Relaxed structures: Hf2TiCrN4

Biaxial strain was applied to Hf2TiCrN4 in the (100) plane. Positive strain is tensile. Indices refer to the conventional cell of the ordered crystal (P2/m). On the hexagonal axes of the simpler crystal in which Ti and Cr aren't told apart, (100) is of the type {0001}. The atoms and the rest of the lattice relaxed, so that the only stress is the imposed one.

Hf2TiCrN4 (P2/m), -1.5% biaxial strain in the (100) plane, spin-polarized, relaxed in PBE (VASP):
{"group": "P2/m", "cell": {"a": 5.303, "b": 3.093, "c": 5.317, "beta": 109.69}, "sites": [["Cr", "1e", 0.5, 0.5, 0], ["Hf", "1a", 0, 0, 0], ["Hf", "1f", 0, 0.5, 0.5], ["N", "2m", 0.2624, 0, 0.7555], ["N", "2n", 0.2592, 0.5, 0.2531], ["Ti", "1g", 0.5, 0, 0.5]]}

Hf2TiCrN4 (P2/m), +1.5% biaxial strain in the (100) plane, spin-polarized, relaxed in PBE (VASP):
{"group": "P2/m", "cell": {"a": 5.215, "b": 3.187, "c": 5.479, "beta": 110.64}, "sites": [["Cr", "1e", 0.5, 0.5, 0], ["Hf", "1a", 0, 0, 0], ["Hf", "1f", 0, 0.5, 0.5], ["N", "2m", 0.2599, 0, 0.7546], ["N", "2n", 0.2561, 0.5, 0.2519], ["Ti", "1g", 0.5, 0, 0.5]]}

Hf2TiCrN4 (P2/m), +3% biaxial strain in the (100) plane, spin-polarized, relaxed in PBE (VASP):
{"group": "P2/m", "cell": {"a": 5.178, "b": 3.234, "c": 5.56, "beta": 111.04}, "sites": [["Cr", "1e", 0.5, 0.5, 0], ["Hf", "1a", 0, 0, 0], ["Hf", "1f", 0, 0.5, 0.5], ["N", "2m", 0.2595, 0, 0.7546], ["N", "2n", 0.2555, 0.5, 0.2509], ["Ti", "1g", 0.5, 0, 0.5]]}

Hf2TiCrN4 (P2/m), +3% biaxial strain in the (100) plane, other dimensions held, spin-polarized, relaxed in PBE (VASP):
{"group": "P2/m", "cell": {"a": 5.274, "b": 3.234, "c": 5.56, "beta": 110.74}, "sites": [["Cr", "1e", 0.5, 0.5, 0], ["Hf", "1a", 0, 0, 0], ["Hf", "1f", 0, 0.5, 0.5], ["N", "2m", 0.2579, 0, 0.754], ["N", "2n", 0.2545, 0.5, 0.2506], ["Ti", "1g", 0.5, 0, 0.5]]}
